Relaxed structures: Al3InN4

Films of Al3InN4 with (010) faces were cut to different thicknesses. Each has the bulk's composition, and bare surfaces. Indices refer to the conventional cell of the ordered crystal (Cm). The in-plane lattice was held at the bulk's, and all atoms relaxed.

The (010) surface of Al3InN4 (Cm), 4.8 Å film, relaxed in r2SCAN (VASP):
24
Lattice="10.4104 -0.0032 0 -0.0404 5.5736 0 0 0 16.2064" pbc="T T F"
N 4.413 4.701 6.364
In 0.037 0.888 6.47
N 2.078 0.996 6.54
N 9.644 4.53 6.517
N 7.101 0.83 6.618
Al 5.298 0.684 6.684
Al 7.879 4.788 6.733
Al 2.667 4.885 6.707
N 4.506 1.65 8.103
Al 7.75 1.845 8.103
Al 2.584 1.904 8.103
N 9.631 2.009 8.103
In 5.126 3.658 8.103
N 7.248 3.669 8.103
Al 10.336 3.739 8.103
N 1.938 3.765 8.103
Al 5.298 0.684 9.523
Al 7.879 4.788 9.474
Al 2.667 4.885 9.499
N 7.101 0.83 9.588
In 0.037 0.888 9.736
N 2.078 0.996 9.667
N 9.644 4.53 9.689
N 4.413 4.701 9.843

The (010) surface of Al3InN4 (Cm), 6.4 Å film, relaxed in r2SCAN (VASP):
32
Lattice="10.4104 -0.0032 0 -0.0404 5.5736 0 0 0 17.8096" pbc="T T F"
In 0.041 0.871 6.433
N 4.43 4.737 6.357
N 2.078 0.949 6.502
N 9.621 4.535 6.511
N 7.086 0.838 6.738
Al 2.683 4.856 6.722
Al 5.293 0.705 6.773
Al 7.89 4.82 6.86
Al 2.601 1.878 8.002
N 9.645 1.98 8.043
N 1.939 3.72 8.029
In 5.159 3.687 8.03
Al 10.361 3.702 8.004
N 4.508 1.69 8.134
Al 7.769 1.886 8.11
N 7.27 3.707 8.193
N 2.085 0.921 9.617
N 9.693 4.476 9.676
Al 2.543 4.675 9.7
Al 5.176 0.917 9.805
N 7.164 0.931 9.781
In 10.384 0.899 9.78
Al 7.786 4.663 9.808
N 4.42 4.768 9.767
Al 2.705 2.035 10.949
Al 0.068 3.493 11.036
Al 7.908 2.068 11.088
N 1.861 3.626 11.071
N 4.436 1.75 11.299
N 7.263 3.734 11.307
In 5.226 3.656 11.377
N 9.655 1.948 11.452

The (010) surface of Al3InN4 (Cm), 8.0 Å film, relaxed in r2SCAN (VASP):
40
Lattice="10.4104 -0.0032 0 -0.0404 5.5736 0 0 0 19.4128" pbc="T T F"
N 4.402 4.728 6.322
In 0.05 0.892 6.423
N 9.644 4.552 6.526
N 2.079 0.965 6.58
Al 5.283 0.692 6.727
N 7.08 0.823 6.688
Al 7.897 4.812 6.815
Al 2.674 4.867 6.766
N 9.635 2.01 8.014
In 5.161 3.676 7.984
Al 10.362 3.727 8.05
N 4.518 1.68 8.111
Al 2.611 1.886 8.091
Al 7.762 1.855 8.095
N 1.936 3.733 8.103
N 7.275 3.682 8.143
Al 5.197 0.873 9.706
N 7.185 0.899 9.706
N 2.114 0.982 9.706
In 10.391 0.964 9.706
N 9.739 4.492 9.706
Al 7.819 4.618 9.706
Al 2.538 4.689 9.706
N 4.42 4.729 9.706
N 4.518 1.68 11.302
Al 2.611 1.886 11.322
Al 7.762 1.855 11.318
N 1.936 3.733 11.31
N 7.275 3.682 11.27
N 9.635 2.01 11.399
In 5.161 3.676 11.428
Al 10.362 3.727 11.363
Al 7.897 4.812 12.597
Al 2.674 4.867 12.647
Al 5.283 0.692 12.686
N 7.08 0.823 12.725
N 2.079 0.965 12.833
N 9.644 4.552 12.886
In 0.05 0.892 12.989
N 4.402 4.728 13.091
